Relaxed structures from a DFT study of Mg on Zr's site in ZrO2 (P42/nmc)

They can include metastable forms and reference structures, such as a clean host or a free molecule. Learned potentials proposed many of the starting structures, and made any amorphous part.

A periodic cell (MgO96Zr47, charge -1, atomic moments summing to 0.9 μB), relaxed in r2SCAN:
144
Lattice="0 -7.2017 10.4544 7.2017 -10.8025 0 7.2017 10.8025 0" pbc="T T T"
O 4.476 0.894 0.244
O 4.521 -6.309 0.281
O 8.095 -6.261 0.265
O 4.49 -2.691 0.273
O 8.106 -2.692 0.265
O 11.713 -2.699 0.286
O 8.112 0.898 0.27
O 11.722 0.897 0.277
O 4.488 4.483 0.282
O 8.103 4.487 0.28
O 8.096 8.051 0.265
O 0.917 0.894 0.552
Zr 8.113 -8.011 1.336
Zr 4.493 -4.489 1.302
Zr 8.105 -4.471 1.325
Zr 11.695 -4.519 1.312
Zr 0.911 -1.004 1.337
Zr 4.471 -0.881 1.333
Zr 8.096 -0.895 1.317
Zr 11.702 -0.901 1.329
Zr 4.472 2.668 1.337
Zr 8.093 2.689 1.319
Zr 11.702 2.699 1.324
Zr 8.102 6.266 1.329
O 9.899 -7.958 2.327
O 2.7 -4.541 2.33
O 6.295 -4.507 2.333
O 9.901 -4.472 2.337
O 2.697 -1.054 2.325
O 6.289 -0.926 2.334
O 9.89 -0.912 2.337
O 6.29 2.715 2.34
O 9.89 2.701 2.333
O 6.297 6.295 2.339
O 6.31 -8.168 2.358
O 13.512 -0.845 2.36
O 4.481 0.893 2.843
O 4.504 -6.33 2.891
O 8.076 -6.292 2.895
O 0.875 -2.721 2.898
O 4.506 -2.742 2.907
O 8.098 -2.713 2.886
O 11.708 -2.686 2.892
O 8.076 0.893 2.882
O 11.655 0.894 2.886
O 4.508 4.527 2.913
O 8.097 4.501 2.912
O 8.178 -9.907 3.195
Zr 2.704 -6.275 3.941
Zr 6.288 -6.299 3.931
Zr 6.3 -2.708 3.917
Zr 9.901 -2.739 3.934
Zr 13.49 -2.719 3.936
Zr 6.225 0.894 3.901
Zr 9.861 0.894 3.928
Zr 6.296 4.495 3.933
Zr 6.236 -9.909 3.958
Zr 9.9 -6.408 3.954
Zr 2.7 -2.609 3.952
Mg 2.836 0.891 4.013
O 6.345 -0.917 4.937
O 9.905 -0.914 4.945
O 6.341 2.703 4.946
O 9.902 2.703 4.946
O 6.22 -11.744 4.959
O 6.219 -8.075 4.956
O 9.903 -8.143 5.026
O 2.687 -4.471 4.956
O 6.301 -4.506 4.959
O 9.893 -4.542 4.955
O 13.498 -4.509 4.97
O 2.698 -0.875 5.026
O 4.497 -9.908 5.506
O 7.926 -9.908 5.521
O 4.458 -6.278 5.505
O 8.083 -6.319 5.5
O 11.716 -6.322 5.51
O 0.874 -2.698 5.506
O 4.516 -2.691 5.503
O 8.124 -2.72 5.506
O 11.663 -2.733 5.51
O 4.629 0.893 5.522
O 8.136 0.895 5.516
O 8.118 4.508 5.562
Zr 8.135 -11.712 6.528
Zr 4.507 -8.095 6.525
Zr 8.137 -8.105 6.525
Zr 11.685 -8.129 6.525
Zr 4.491 -4.487 6.534
Zr 8.106 -4.512 6.532
Zr 11.698 -4.524 6.537
Zr 4.48 -0.889 6.526
Zr 8.098 -0.908 6.528
Zr 11.71 -0.918 6.53
Zr 8.095 2.682 6.547
Zr 0.9 -4.489 6.556
O 6.306 -11.712 7.564
O 9.904 -11.712 7.608
O 2.7 -8.101 7.568
O 6.306 -8.102 7.56
O 9.906 -8.098 7.607
O 2.701 -4.511 7.576
O 6.299 -4.513 7.561
O 9.901 -4.507 7.573
O 13.497 -4.502 7.573
O 6.301 -0.906 7.563
O 9.899 -0.906 7.566
O 6.295 2.702 7.572
O 8.107 -13.506 8.114
O 4.5 -9.905 8.112
O 8.115 -9.903 8.105
O 4.502 -6.312 8.105
O 8.108 -6.308 8.109
O 11.696 -6.291 8.125
O 4.496 -2.718 8.121
O 8.1 -2.716 8.123
O 11.702 -2.702 8.12
O 4.49 0.897 8.122
O 8.097 0.896 8.117
O 0.893 -6.298 8.238
Zr 2.703 -9.91 9.143
Zr 6.299 -9.893 9.136
Zr 6.305 -6.309 9.135
Zr 6.294 -2.715 9.149
Zr 9.905 -2.707 9.147
Zr 6.296 0.888 9.149
Zr 6.301 -13.496 9.15
Zr 9.903 -9.899 9.168
Zr 2.73 -6.31 9.166
Zr 9.895 -6.304 9.158
Zr 13.464 -6.306 9.178
Zr 2.703 -2.701 9.162
O 6.334 -15.301 10.187
O 6.29 -11.687 10.17
O 9.914 -11.7 10.195
O 2.657 -8.11 10.179
O 6.308 -8.097 10.175
O 9.913 -8.098 10.199
O 13.531 -8.113 10.188
O 2.656 -4.508 10.184
O 6.306 -4.518 10.177
O 9.917 -4.505 10.184
O 6.284 -0.919 10.175
O 9.918 -0.911 10.175

A periodic cell (MgO96Zr47, charge +1, atomic moments summing to 0.9 μB), relaxed in r2SCAN:
144
Lattice="0 -7.2017 10.4544 7.2017 -10.8025 0 7.2017 10.8025 0" pbc="T T T"
O 4.5 -6.286 0.246
O 4.513 -2.711 0.244
O 8.098 -2.705 0.249
O 4.51 0.904 0.235
O 11.678 0.897 0.223
O 8.11 -6.338 0.266
O 11.701 -2.712 0.252
O 0.885 0.904 0.268
O 8.107 0.905 0.257
O 4.469 4.483 0.264
O 8.11 4.506 0.251
O 8.075 8.103 0.262
Zr 4.491 -4.489 1.299
Zr 8.057 -4.526 1.274
Zr 11.732 -4.514 1.29
Zr 0.867 -0.891 1.334
Zr 4.512 -0.899 1.295
Zr 8.067 -0.9 1.275
Zr 11.675 -0.914 1.259
Zr 8.081 2.697 1.281
Zr 11.681 2.706 1.266
Zr 8.109 6.31 1.291
Zr 8.136 -8.13 1.381
Zr 4.448 2.678 1.358
O 6.284 -8.112 2.339
O 9.89 -4.568 2.332
O 2.696 -4.527 2.341
O 6.277 -4.485 2.327
O 2.704 -1.012 2.285
O 6.303 -0.953 2.34
O 9.876 -0.886 2.31
O 6.279 2.722 2.347
O 9.883 2.696 2.315
O 6.323 6.348 2.335
O 13.444 -0.935 2.352
O 9.904 -7.992 2.487
O 4.506 0.863 2.789
O 11.669 0.905 2.824
O 4.54 4.566 2.84
O 8.077 -9.957 2.854
O 4.499 -6.322 2.865
O 8.05 -6.267 2.864
O 0.89 -2.699 2.9
O 4.5 -2.726 2.884
O 8.112 -2.728 2.86
O 11.671 -2.724 2.863
O 8.054 0.914 2.875
O 8.102 4.501 2.862
Mg 2.741 0.544 3.622
Zr 6.254 -9.904 3.803
Zr 9.903 -6.116 3.8
Zr 2.704 -6.283 3.902
Zr 6.276 -6.326 3.907
Zr 2.703 -2.7 3.905
Zr 6.304 -2.703 3.911
Zr 13.476 -2.723 3.926
Zr 9.889 -2.616 3.883
Zr 6.208 0.911 3.893
Zr 9.85 0.918 3.878
Zr 6.325 4.46 3.862
O 6.501 -11.629 4.949
O 13.306 -4.617 4.937
O 6.365 -4.537 4.945
O 9.971 -4.376 4.941
O 6.284 -0.873 4.934
O 9.915 -0.873 4.942
O 9.917 2.706 4.934
O 6.406 -8.122 4.981
O 2.746 -4.511 4.979
O 2.614 -0.981 4.995
O 6.289 2.726 4.991
O 9.18 -9.036 5.075
O 4.538 -9.904 5.448
O 11.346 -6.491 5.438
O 4.54 -6.319 5.483
O 8.306 -6.297 5.462
O 0.787 -2.848 5.485
O 4.56 -2.701 5.499
O 8.074 -2.665 5.473
O 11.822 -2.643 5.497
O 4.514 0.944 5.481
O 8.124 0.913 5.489
O 8.116 4.492 5.468
O 8.214 -9.8 5.635
Zr 8.128 -11.923 6.542
Zr 4.472 -8.123 6.494
Zr 4.49 -4.497 6.54
Zr 11.681 -4.535 6.481
Zr 8.098 -4.447 6.501
Zr 4.475 -0.87 6.482
Zr 8.078 -0.874 6.535
Zr 11.707 -0.875 6.538
Zr 8.128 2.684 6.515
Zr 11.807 -8.142 6.604
Zr 0.913 -4.592 6.578
Zr 8.01 -7.902 6.696
O 9.908 -8.068 7.47
O 9.882 -4.553 7.544
O 6.31 -11.718 7.566
O 9.909 -11.673 7.587
O 2.706 -8.115 7.556
O 6.205 -8.052 7.622
O 2.685 -4.48 7.611
O 6.309 -4.511 7.555
O 13.509 -4.496 7.554
O 6.276 -0.893 7.557
O 9.904 -0.929 7.551
O 6.365 2.69 7.615
O 8.119 -13.466 8.092
O 4.494 -9.932 8.085
O 8.074 -9.83 8.103
O 0.91 -6.292 8.107
O 8.064 -6.325 8.121
O 11.747 -6.296 8.063
O 4.462 -6.242 8.101
O 11.687 -2.753 8.089
O 4.492 -2.728 8.111
O 8.094 -2.712 8.081
O 4.504 0.942 8.108
O 8.107 0.866 8.105
Zr 6.278 -13.521 9.133
Zr 2.699 -9.898 9.142
Zr 6.291 -9.911 9.149
Zr 9.88 -9.921 9.12
Zr 9.934 -6.288 9.117
Zr 6.292 -2.709 9.128
Zr 9.892 -2.686 9.129
Zr 2.697 -6.297 9.17
Zr 6.232 -6.283 9.174
Zr 13.517 -6.29 9.169
Zr 2.725 -2.715 9.196
Zr 6.308 0.892 9.165
O 9.907 -8.105 10.122
O 6.268 -15.305 10.182
O 6.329 -11.716 10.172
O 9.891 -11.702 10.184
O 2.703 -8.101 10.161
O 6.301 -8.097 10.194
O 13.484 -8.098 10.201
O 6.307 -4.488 10.187
O 9.912 -4.496 10.156
O 6.278 -0.92 10.183
O 9.893 -0.891 10.174
O 2.7 -4.524 10.267

A periodic cell (MgO40Zr19), relaxed in r2SCAN:
60
Lattice="3.6008 7.2017 -5.2272 3.6008 7.2017 5.2272 7.2017 -3.6008 -5.2272" pbc="T T T"
O 10.022 2.728 -8.075
O 8.146 4.504 -7.547
Zr 10.039 4.595 -6.566
Zr 6.326 4.476 -6.534
O 6.307 2.739 -5.486
O 9.916 2.749 -5.501
O 6.326 6.309 -5.476
O 9.95 6.349 -5.497
O 13.505 9.95 -5.461
O 8.179 8.115 -5.058
O 8.102 0.933 -4.991
O 11.744 8.157 -4.96
O 8.105 4.54 -4.935
O 4.514 4.559 -4.938
Zr 7.839 -0.887 -3.985
Zr 4.509 2.698 -3.955
Zr 8.124 2.739 -3.953
Zr 11.754 6.338 -3.959
Zr 8.425 9.899 -3.971
Zr 4.634 6.38 -3.911
Zr 8.136 6.373 -3.934
Zr 11.843 9.955 -3.908
O 6.358 2.523 -2.903
O 9.922 2.645 -2.856
O 6.365 6.241 -2.867
O 9.905 6.354 -2.877
O 6.187 -0.87 -2.848
O 2.718 2.704 -2.841
O 10.073 9.916 -2.828
O 4.445 0.869 -2.389
O 11.757 8.122 -2.364
O 4.599 8.281 -2.443
O 8.083 8.279 -2.436
O 8.221 0.614 -2.338
O 8.12 4.437 -2.327
O 4.56 4.458 -2.346
O 8.044 11.406 -2.323
Zr 2.67 0.805 -1.377
Zr 6.311 0.914 -1.36
Zr 9.916 4.501 -1.35
Zr 2.732 4.629 -1.368
Zr 6.328 4.636 -1.266
Mg 6.351 8.101 -1.28
Zr 9.851 8.147 -1.339
Zr 6.329 11.729 -1.195
O 2.735 2.714 -0.346
O 6.349 2.734 -0.262
O 9.935 6.294 -0.287
O 6.337 9.895 -0.273
O 6.321 6.377 -0.207
O 0.926 0.904 0.166
O 4.547 4.538 0.242
O 8.11 4.543 0.283
O 4.403 8.135 0.254
O 8.262 8.106 0.267
O 2.733 2.688 1.136
Zr 4.454 6.363 1.221
Zr 7.981 6.352 1.287
O 6.209 6.234 2.402
O 4.497 8.108 2.806

A periodic cell (MgO40Zr19, charge +2), relaxed in r2SCAN:
60
Lattice="3.6008 7.2017 -5.2272 3.6008 7.2017 5.2272 7.2017 -3.6008 -5.2272" pbc="T T T"
O 9.834 2.627 -8.039
O 8.082 4.462 -7.645
Zr 9.903 4.504 -6.684
Zr 6.342 4.468 -6.517
O 6.299 2.724 -5.387
O 10.306 2.916 -5.433
O 6.146 6.231 -5.425
O 10.127 6.175 -5.384
O 13.468 10.007 -5.441
O 8.114 4.499 -5.023
O 8.127 7.961 -5.013
O 11.866 8.054 -4.967
O 8.355 1.013 -4.918
Zr 8.131 -0.866 -3.894
Zr 8.073 2.747 -3.859
Zr 8.025 6.229 -3.861
Zr 4.423 6.3 -3.933
Zr 8.033 9.777 -3.901
Zr 11.656 9.943 -3.932
Zr 4.529 2.726 -3.764
Zr 11.616 6.47 -3.657
O 6.263 6.18 -2.852
O 6.264 -0.88 -2.81
O 9.889 2.635 -2.808
O 2.675 2.758 -2.752
O 6.307 2.772 -2.778
O 9.806 6.346 -2.757
O 9.857 9.898 -2.819
O 6.29 10.063 -2.798
O 4.464 8.062 -2.535
O 8.015 8.116 -2.426
O 8.154 11.807 -2.359
O 8.025 0.929 -2.347
O 4.503 0.962 -2.344
O 4.495 4.508 -2.335
O 8.12 4.487 -2.35
O 11.628 8.089 -2.29
Mg 6.242 7.845 -1.633
Zr 6.276 11.843 -1.39
Zr 6.295 0.826 -1.255
Zr 2.647 0.867 -1.297
Zr 6.294 4.502 -1.271
Zr 9.908 4.59 -1.262
Zr 9.717 8.179 -1.326
Zr 2.721 4.538 -1.229
O 2.742 2.64 -0.183
O 6.364 2.635 -0.198
O 9.92 6.421 -0.173
O 6.201 6.366 -0.136
O 6.104 9.43 -0.139
O 5.099 8.529 0.007
O 0.88 0.945 0.155
O 8.049 4.582 0.239
O 7.77 11.551 0.237
O 4.523 4.411 0.275
O 8.098 8.187 0.257
Zr 8.067 6.386 1.307
Zr 4.554 6.142 1.386
O 6.349 6.356 2.455
O 4.451 8.119 2.727

A periodic cell (MgO40Zr19, charge +2), relaxed in r2SCAN:
60
Lattice="3.6008 7.2017 -5.2272 3.6008 7.2017 5.2272 7.2017 -3.6008 -5.2272" pbc="T T T"
O 9.918 2.71 -8.094
O 8.145 4.505 -7.561
Zr 10.053 4.441 -6.597
Zr 6.252 4.478 -6.492
O 5.981 2.543 -5.465
O 6.244 6.369 -5.456
O 13.425 9.98 -5.467
O 9.889 2.701 -5.43
O 9.888 6.188 -5.447
O 8.09 0.918 -5.068
O 8.106 8.066 -5.087
O 7.862 4.431 -4.965
O 4.477 4.601 -5.004
O 11.718 8.044 -5.029
Zr 11.712 6.229 -3.98
Zr 8.141 9.915 -3.965
Zr 11.718 9.874 -3.98
Zr 8.121 -0.821 -3.918
Zr 8.077 2.676 -3.922
Zr 4.415 2.873 -3.904
Zr 8.04 6.286 -3.921
Zr 4.541 6.434 -3.941
O 9.907 6.306 -2.867
O 6.296 10.042 -2.923
O 9.939 9.98 -2.861
O 6.352 -0.923 -2.801
O 2.627 2.661 -2.832
O 9.851 2.654 -2.824
O 6.274 2.767 -2.85
O 6.275 6.161 -2.822
O 4.508 0.889 -2.499
O 4.535 8.109 -2.488
O 8.101 8.168 -2.546
O 11.695 8.152 -2.463
O 8.05 0.927 -2.397
O 4.422 4.414 -2.42
O 8.144 4.492 -2.391
O 8.073 11.698 -2.384
Mg 6.302 8.398 -1.671
Zr 9.872 8.119 -1.5
Zr 6.294 4.364 -1.435
Zr 6.266 0.822 -1.3
Zr 2.726 0.953 -1.33
Zr 2.634 4.556 -1.348
Zr 9.884 4.564 -1.316
Zr 6.275 11.701 -1.313
O 6.306 2.614 -0.258
O 2.866 2.795 -0.265
O 9.738 6.41 -0.207
O 6.718 6.985 -0.2
O 6.386 9.879 -0.207
O 7.766 7.791 0.039
O 0.881 1.044 0.156
O 7.909 4.569 0.211
O 4.843 4.702 0.181
O 4.546 8.011 0.199
Zr 4.419 6.292 1.419
Zr 8.134 6.132 1.536
O 6.285 6.246 2.409
O 4.468 8.062 2.825

A periodic cell (MgO40Zr19, charge +1, atomic moments summing to 0.8 μB), relaxed in r2SCAN:
60
Lattice="3.6008 7.2017 -5.2272 3.6008 7.2017 5.2272 7.2017 -3.6008 -5.2272" pbc="T T T"
O 9.777 2.719 -8.016
O 10.014 6.098 -8.031
O 8.046 4.475 -7.564
Zr 6.247 4.385 -6.595
Zr 9.871 4.489 -6.456
O 6.314 2.682 -5.467
O 6.252 6.286 -5.527
O 9.881 6.339 -5.452
O 13.485 9.84 -5.468
O 9.941 2.672 -5.446
O 8.122 0.954 -4.962
O 4.474 4.433 -4.984
O 8.174 4.499 -4.996
O 8.079 8.118 -5.034
O 11.716 8.048 -4.941
O 6.307 6.266 -4.059
Zr 8.092 -0.813 -3.975
Zr 4.593 2.622 -3.981
Zr 4.22 6.246 -3.96
Zr 8.116 2.738 -3.899
Zr 8.4 6.323 -3.921
Zr 11.868 6.255 -3.861
Zr 7.963 9.829 -3.862
Zr 11.611 9.847 -3.88
O 9.876 2.905 -2.86
O 2.87 2.745 -2.77
O 6.313 2.752 -2.813
O 10.049 6.266 -2.788
O 6.199 9.843 -2.801
O 9.811 9.87 -2.826
O 4.588 0.815 -2.402
O 8.113 0.942 -2.361
O 8.073 7.937 -2.416
O 4.604 4.804 -2.306
O 8.01 4.767 -2.322
O 11.719 8.088 -2.328
O 8.015 11.69 -2.35
O 4.711 7.667 -2.21
Zr 6.35 0.917 -1.295
Zr 2.817 0.995 -1.338
Zr 2.731 4.549 -1.289
Zr 9.916 4.495 -1.287
Zr 9.842 8.042 -1.321
Zr 6.307 4.473 -1.158
Zr 6.274 11.542 -1.218
Mg 6.446 8.094 -1.149
O 2.667 2.714 -0.205
O 6.346 2.657 -0.196
O 6.322 6.29 -0.205
O 9.909 6.299 -0.221
O 6.303 9.822 -0.139
O 4.502 4.442 0.306
O 8.136 4.448 0.289
O 8.216 8.062 0.265
O 0.805 0.902 0.395
O 4.343 8.109 0.362
Zr 8.095 6.25 1.319
Zr 4.509 6.303 1.311
O 6.296 6.285 2.429
O 4.599 8.155 2.978

A periodic cell (MgO40Zr19, charge +1, atomic moments summing to 0.9 μB), relaxed in r2SCAN:
60
Lattice="3.6008 7.2017 -5.2272 3.6008 7.2017 5.2272 7.2017 -3.6008 -5.2272" pbc="T T T"
O 9.908 2.923 -8.095
O 10.067 5.979 -8.04
O 7.986 4.523 -7.575
Zr 6.18 4.524 -6.572
Zr 9.705 4.519 -6.416
O 13.506 9.858 -5.55
O 9.852 2.671 -5.493
O 6.317 2.759 -5.474
O 6.209 6.289 -5.509
O 9.813 6.384 -5.433
O 8.045 0.958 -5.002
O 4.45 4.43 -5.033
O 8.146 4.556 -4.963
O 11.707 8.088 -4.974
O 8.013 8.152 -4.968
Zr 4.286 6.242 -4.127
Zr 8.079 -0.803 -4.034
Zr 11.813 6.249 -3.95
Zr 4.54 2.689 -3.916
Zr 8.066 2.735 -3.927
Zr 8.287 6.404 -3.886
Zr 7.986 9.895 -3.854
Zr 11.647 9.889 -3.868
O 6.154 6.432 -3.011
O 9.839 2.879 -2.92
O 10.008 6.326 -2.85
O 6.185 9.923 -2.861
O 9.832 9.905 -2.853
O 2.771 2.68 -2.826
O 6.291 2.742 -2.806
O 5.394 7.406 -2.461
O 8.051 0.938 -2.399
O 4.519 4.612 -2.387
O 8.003 4.73 -2.351
O 8.115 8.039 -2.366
O 11.757 8.196 -2.371
O 7.995 11.723 -2.39
O 4.569 0.762 -2.329
Zr 2.721 0.875 -1.31
Zr 6.323 0.958 -1.272
Zr 2.735 4.507 -1.315
Zr 9.878 4.522 -1.341
Zr 9.892 8.141 -1.318
Zr 6.223 11.556 -1.294
Zr 6.274 4.492 -1.181
Mg 6.629 8.113 -0.982
O 2.643 2.724 -0.259
O 9.892 6.32 -0.264
O 6.319 2.698 -0.19
O 6.353 6.276 -0.205
O 6.288 9.87 -0.172
O 4.353 8.117 0.165
O 0.845 0.918 0.281
O 4.477 4.491 0.254
O 8.155 4.458 0.262
O 8.23 8.102 0.334
Zr 8.113 6.246 1.32
Zr 4.474 6.349 1.261
O 6.263 6.318 2.34
O 4.526 8.124 2.852

A periodic cell (MgO40Zr19, charge +2), relaxed in HSE06:
60
Lattice="3.6008 7.2017 -5.2272 3.6008 7.2017 5.2272 7.2017 -3.6008 -5.2272" pbc="T T T"
O 9.727 2.593 -8.019
O 10.71 3.614 -7.875
O 10.08 6.216 -7.907
O 8.036 4.628 -7.525
Zr 6.179 4.425 -6.623
Zr 9.666 4.589 -6.282
O 6.304 2.653 -5.553
O 6.199 6.242 -5.518
O 13.534 9.876 -5.457
O 9.754 2.7 -5.405
O 9.858 6.336 -5.314
O 4.507 4.396 -5.144
O 8.086 0.899 -5.011
O 11.642 8.042 -5.012
O 7.978 8.081 -4.968
O 8.042 4.551 -4.908
Zr 4.585 6.189 -4.149
Zr 8.078 -0.839 -4.026
Zr 4.355 2.642 -4.025
Zr 11.506 9.742 -3.968
Zr 8.037 2.72 -3.913
Zr 11.728 6.167 -3.937
Zr 7.949 9.855 -3.91
Zr 8.046 6.379 -3.771
Zr 4.599 -0.839 -3.692
O 6.171 2.719 -2.921
O 9.829 10.009 -2.938
O 2.672 2.539 -2.833
O 9.844 2.776 -2.841
O 9.855 6.239 -2.778
O 6.135 9.756 -2.829
O 6.194 6.314 -2.75
O 4.321 4.475 -2.568
O 7.955 11.667 -2.482
O 8.068 1.013 -2.391
O 11.658 8.109 -2.423
O 8.149 8.151 -2.429
O 4.546 0.766 -2.314
O 8.019 4.442 -2.336
Zr 6.081 4.347 -1.569
Zr 9.856 4.497 -1.361
Zr 2.664 0.887 -1.313
Zr 6.34 0.856 -1.269
Zr 2.651 4.536 -1.266
Zr 9.853 8.025 -1.3
Mg 6.477 8.277 -1.294
Zr 6.226 11.671 -1.281
O 6.32 2.681 -0.286
O 2.74 2.757 -0.235
O 9.904 6.297 -0.167
O 6.232 9.951 -0.168
O 7.186 5.31 0.031
O 4.534 4.636 0.068
O 4.518 7.999 0.118
O 1.001 0.924 0.258
O 8.29 4.437 0.284
O 7.996 8.02 0.255
Zr 4.359 6.299 1.346
O 6.212 6.38 2.278
O 4.443 8.105 2.834

A periodic cell (MgO40Zr19, charge +1, net moment 1 μB), relaxed in HSE06:
60
Lattice="3.6008 7.2017 -5.2272 3.6008 7.2017 5.2272 7.2017 -3.6008 -5.2272" pbc="T T T"
O 9.846 2.642 -8.117
O 8.088 4.483 -7.647
Zr 9.88 4.517 -6.678
Zr 6.353 4.478 -6.569
O 6.34 2.757 -5.454
O 10.167 2.808 -5.508
O 6.158 6.233 -5.532
O 10.019 6.268 -5.463
O 13.535 10.023 -5.507
O 8.14 4.507 -5.029
O 8.088 8.021 -5.004
O 8.303 0.97 -4.897
O 11.923 8.098 -4.948
Zr 11.678 9.966 -3.978
Zr 8.152 -0.867 -3.877
Zr 8.131 2.738 -3.907
Zr 4.435 6.299 -3.937
Zr 8.09 6.252 -3.924
Zr 8.041 9.777 -3.891
Zr 4.599 2.731 -3.798
Zr 11.644 6.535 -3.686
O 6.301 6.166 -2.969
O 6.285 -0.876 -2.871
O 9.956 2.64 -2.897
O 2.718 2.764 -2.899
O 6.361 2.765 -2.851
O 9.883 9.888 -2.878
O 9.823 6.364 -2.813
O 6.311 10.057 -2.794
O 8.167 4.486 -2.363
O 4.463 8.037 -2.409
O 8.053 8.123 -2.429
O 8.185 11.802 -2.4
O 8.069 0.95 -2.322
O 4.523 0.963 -2.34
O 4.521 4.505 -2.339
O 11.654 8.084 -2.259
Mg 6.295 7.747 -1.65
Zr 6.322 11.916 -1.428
Zr 2.66 0.88 -1.31
Zr 6.298 0.85 -1.294
Zr 2.731 4.522 -1.269
Zr 6.344 4.501 -1.303
Zr 9.93 4.637 -1.263
Zr 9.737 8.188 -1.318
O 6.405 2.644 -0.259
O 6.237 6.275 -0.26
O 2.726 2.669 -0.245
O 9.924 6.413 -0.229
O 5.62 9.008 -0.147
O 4.524 4.379 0.247
O 8.11 4.571 0.245
O 7.775 11.538 0.207
O 0.919 0.943 0.28
O 8.145 8.221 0.266
O 4.701 8.278 0.419
Zr 8.089 6.426 1.238
Zr 4.604 6.091 1.262
O 6.344 6.405 2.334
O 4.479 8.221 2.905

A periodic cell (MgO40Zr19), relaxed in HSE06:
60
Lattice="3.6008 7.2017 -5.2272 3.6008 7.2017 5.2272 7.2017 -3.6008 -5.2272" pbc="T T T"
O 9.978 2.916 -8.136
O 7.989 4.485 -7.639
Zr 6.225 4.487 -6.563
Zr 9.67 4.551 -6.495
O 6.338 2.702 -5.58
O 9.849 2.7 -5.513
O 6.265 6.276 -5.525
O 9.831 6.383 -5.53
O 13.561 9.844 -5.547
O 8.093 0.95 -5.026
O 4.535 4.422 -5.025
O 8.109 4.538 -4.994
O 8.03 8.143 -5.006
O 11.718 8.136 -5.007
Zr 8.085 -0.803 -4.027
Zr 4.494 2.627 -3.969
Zr 8.098 2.726 -3.96
Zr 4.522 6.18 -4.006
Zr 8.094 6.38 -3.897
Zr 11.778 6.421 -3.903
Zr 8.03 9.856 -3.888
Zr 11.735 9.958 -3.942
O 6.288 2.708 -2.95
O 9.893 9.886 -2.964
O 6.369 -1.145 -2.93
O 2.736 2.653 -2.858
O 9.881 2.743 -2.932
O 6.254 6.295 -2.906
O 9.939 6.348 -2.947
O 6.225 9.923 -2.898
O 4.524 0.82 -2.378
O 8.053 0.898 -2.4
O 4.471 4.537 -2.386
O 8.098 4.558 -2.37
O 8.147 8.098 -2.428
O 11.783 8.14 -2.43
O 8.05 11.693 -2.395
Zr 9.905 8.093 -1.391
Zr 2.702 0.889 -1.31
Zr 6.297 0.974 -1.314
Zr 2.726 4.523 -1.291
Zr 9.889 4.453 -1.334
Zr 6.282 4.603 -1.337
Zr 6.235 11.568 -1.313
Mg 6.577 8.059 -1.202
O 4.561 8.091 -1.137
O 10.018 6.286 -0.363
O 2.646 2.721 -0.297
O 6.338 2.75 -0.33
O 6.347 6.249 -0.169
O 6.305 9.894 -0.18
O 4.452 4.476 0.241
O 8.215 4.5 0.229
O 4.393 8.109 0.301
O 8.252 8.057 0.255
O 0.97 0.88 0.458
Zr 4.504 6.189 1.324
Zr 8.076 6.275 1.288
O 6.274 6.299 2.358
O 4.505 8.103 2.897

A periodic cell (MgO40Zr19, charge -1, net moment 1 μB), relaxed in HSE06:
60
Lattice="3.6008 7.2017 -5.2272 3.6008 7.2017 5.2272 7.2017 -3.6008 -5.2272" pbc="T T T"
O 9.915 2.77 -8.137
O 8.062 4.505 -7.587
Zr 6.286 4.5 -6.549
Zr 9.817 4.543 -6.484
O 6.332 2.709 -5.572
O 9.836 2.693 -5.537
O 6.278 6.296 -5.521
O 9.834 6.384 -5.534
O 13.558 9.865 -5.533
O 8.086 0.936 -4.983
O 4.515 4.442 -4.984
O 8.129 4.539 -4.961
O 8.04 8.148 -4.985
O 11.722 8.105 -4.98
O 4.585 8.085 -4.634
Zr 4.478 2.636 -3.962
Zr 8.103 -0.799 -3.943
Zr 8.102 2.737 -3.942
Zr 4.518 6.18 -3.925
Zr 11.731 6.322 -3.942
Zr 8.097 6.373 -3.911
Zr 8.075 9.908 -3.907
Zr 11.718 9.907 -3.939
O 6.318 -0.987 -2.914
O 2.698 2.663 -2.893
O 6.281 2.683 -2.95
O 9.902 2.728 -2.939
O 6.308 6.143 -2.933
O 9.908 6.294 -2.931
O 9.902 9.912 -2.944
O 6.298 10.062 -2.936
O 4.501 0.885 -2.356
O 8.079 0.915 -2.357
O 8.109 8.095 -2.402
O 11.709 8.118 -2.382
O 4.458 4.505 -2.349
O 8.1 4.461 -2.333
O 8.114 11.725 -2.345
O 4.589 8.096 -1.951
Zr 9.862 8.078 -1.352
Zr 2.723 0.904 -1.291
Zr 6.298 0.965 -1.336
Zr 9.865 4.447 -1.326
Zr 2.666 4.519 -1.315
Zr 6.276 4.6 -1.314
Zr 6.3 11.585 -1.306
Mg 6.483 8.077 -1.217
O 2.645 2.722 -0.305
O 6.318 2.73 -0.317
O 10.005 6.258 -0.338
O 6.325 6.301 -0.222
O 6.315 9.858 -0.236
O 4.482 4.511 0.259
O 8.159 4.493 0.26
O 4.31 8.111 0.335
O 8.266 8.059 0.279
Zr 4.518 6.287 1.297
Zr 8.087 6.279 1.291
O 6.305 6.325 2.336
O 4.509 8.086 2.99
